Relaxed structures: MgCO3

Biaxial strain was applied to MgCO3 in the (0001) plane. Positive strain is tensile. The atoms and the rest of the lattice relaxed, so that the only stress is the imposed one.

MgCO3 (R-3c), relaxed in LDA (Quantum ESPRESSO):
{"group": "R-3c", "cell": {"a": 4.601, "c": 14.604}, "sites": [["C", "6a", 0, 0, 0.25], ["Mg", "6b", 0, 0, 0], ["O", "18e", 0, 0.2787, 0.25]]}

MgCO3 (R-3c), -1.5% biaxial strain in the (0001) plane, relaxed in PBEsol (VASP):
{"group": "R-3c", "cell": {"a": 4.579, "c": 15.071}, "sites": [["C", "6a", 0, 0, 0.25], ["Mg", "6b", 0, 0, 0], ["O", "18e", 0, 0.2817, 0.75]]}

MgCO3 (R-3c), -1.5% biaxial strain in the (0001) plane, relaxed in WC (SIESTA):
{"group": "R-3c", "cell": {"a": 4.604, "c": 15.073}, "sites": [["C", "6a", 0, 0, 0.25], ["Mg", "6b", 0, 0, 0], ["O", "18e", 0, 0.2822, 0.25]]}

MgCO3 (R-3c), -0.75% biaxial strain in the (0001) plane, relaxed in PBEsol (VASP):
{"group": "R-3c", "cell": {"a": 4.614, "c": 14.976}, "sites": [["C", "6a", 0, 0, 0.25], ["Mg", "6b", 0, 0, 0], ["O", "18e", 0, 0.2799, 0.75]]}

MgCO3 (R-3c), -0.75% biaxial strain in the (0001) plane, relaxed in WC (SIESTA):
{"group": "R-3c", "cell": {"a": 4.639, "c": 14.978}, "sites": [["C", "6a", 0, 0, 0.25], ["Mg", "6b", 0, 0, 0], ["O", "18e", 0, 0.2803, 0.75]]}

MgCO3 (R-3c), +0.75% biaxial strain in the (0001) plane, relaxed in PBEsol (VASP):
{"group": "R-3c", "cell": {"a": 4.683, "c": 14.795}, "sites": [["C", "6a", 0, 0, 0.25], ["Mg", "6b", 0, 0, 0], ["O", "18e", 0, 0.2763, 0.25]]}

MgCO3 (R-3c), +0.75% biaxial strain in the (0001) plane, relaxed in WC (SIESTA):
{"group": "R-3c", "cell": {"a": 4.709, "c": 14.789}, "sites": [["C", "6a", 0, 0, 0.25], ["Mg", "6b", 0, 0, 0], ["O", "18e", 0, 0.2768, 0.75]]}

MgCO3 (R-3c), +1.5% biaxial strain in the (0001) plane, relaxed in PBEsol (VASP):
{"group": "R-3c", "cell": {"a": 4.718, "c": 14.708}, "sites": [["C", "6a", 0, 0, 0.25], ["Mg", "6b", 0, 0, 0], ["O", "18e", 0, 0.2745, 0.75]]}

MgCO3 (R-3c), +1.5% biaxial strain in the (0001) plane, relaxed in LDA (Quantum ESPRESSO):
{"group": "R-3c", "cell": {"a": 4.67, "c": 14.423}, "sites": [["C", "6a", 0, 0, 0.25], ["Mg", "6b", 0, 0, 0], ["O", "18e", 0, 0.2751, 0.25]]}

MgCO3 (R-3c), +1.5% biaxial strain in the (0001) plane, relaxed in WC (SIESTA):
{"group": "R-3c", "cell": {"a": 4.744, "c": 14.702}, "sites": [["C", "6a", 0, 0, 0.25], ["Mg", "6b", 0, 0, 0], ["O", "18e", 0, 0.275, 0.25]]}

MgCO3 (R-3c), +1.5% biaxial strain in the (0001) plane, other dimensions held, relaxed in PBEsol (VASP):
{"group": "R-3c", "cell": {"a": 4.718, "c": 14.884}, "sites": [["C", "6a", 0, 0, 0.25], ["Mg", "6b", 0, 0, 0], ["O", "18e", 0, 0.2747, 0.75]]}

MgCO3 (R-3c), +1.5% biaxial strain in the (0001) plane, other dimensions held, relaxed in WC (SIESTA):
{"group": "R-3c", "cell": {"a": 4.744, "c": 14.886}, "sites": [["C", "6a", 0, 0, 0.25], ["Mg", "6b", 0, 0, 0], ["O", "18e", 0, 0.2752, 0.25]]}
